Pb2HfSnO6 (Pmm2)

Pb2HfSnO6 was built from Pb2TiSnO6 (Pmm2; itself made from PbTiO3 by substitution) by replacing Ti by Hf.

GPAW relaxed the cell in PBEsol, with GPAW's PBE PAW data sets, plane waves to 800 eV, Gaussian smearing of 0.02 eV. That geometry also served for the hybrid HSE06 (VASP). A copy was also relaxed with the machine-learned potential MACE-MPA-0.

Computing times, on virtual CPUs of a shared server
Method | k-points | One run
PBEsol (GPAW) | 6×3×6 | 2.8 min on 4 CPUs
r2SCAN (VASP) | 6×3×6 | not given
HSE06 (VASP) | 4×2×4 | not given
MACE-MPA-0 | n/a | under 1 s on 1 CPU
One run is the wall time to compute the 10-atom cell from scratch, at fixed geometry with those k-points, plus any analysis of its bands, orbitals and charges, which differs between methods.

A machine-learned potential finds that this structure, once disturbed, distorts and gains at least 16 meV per atom. Spin-orbit coupling is left out of the properties listed below, though the crystal holds Pb.

The crystal is orthorhombic (Pmm2). Its primitive cell in POSCAR format:
Pb2HfSnO6
1.0
0 0 4.1018
8.1535 0 0
0 4.1637 0
O Hf Sn Pb
6 1 1 2
Direct
0.5 0.7526 0.5027
0 0 0.5118
0.5 0 0.9669
0.5 0.2474 0.5027
0 0.5 0.5088
0.5 0.5 0.9673
0.5 0.5 0.4462
0.5 0 0.4507
0 0.7527 0.8813
0 0.2473 0.8813

At 0 K, MACE-MPA-0 finds it unstable, with imaginary vibration at the zone centre (down to 62i cm⁻¹).

Property | Method and value
Band gap (eV) | PBEsol gives 2.29, HSE06 gives 3.47
Formation energy (eV/atom) | PBEsol gives −2.009, MACE-MPA-0 gives −2.128
Volume per atom (Å³) | PBEsol gives 13.92, MACE-MPA-0 gives 14.39
Harmonic-mean electron mass (m_e) | PBEsol gives 0.336
Harmonic-mean hole mass (m_e) | PBEsol gives 0.63

In PBEsol the gap is indirect; the valence edge is mainly O p and Pb s; the conduction edge is mainly Pb p. Local-orbital PW91 in the program SIESTA has no result, as it relaxes the parent to another structure.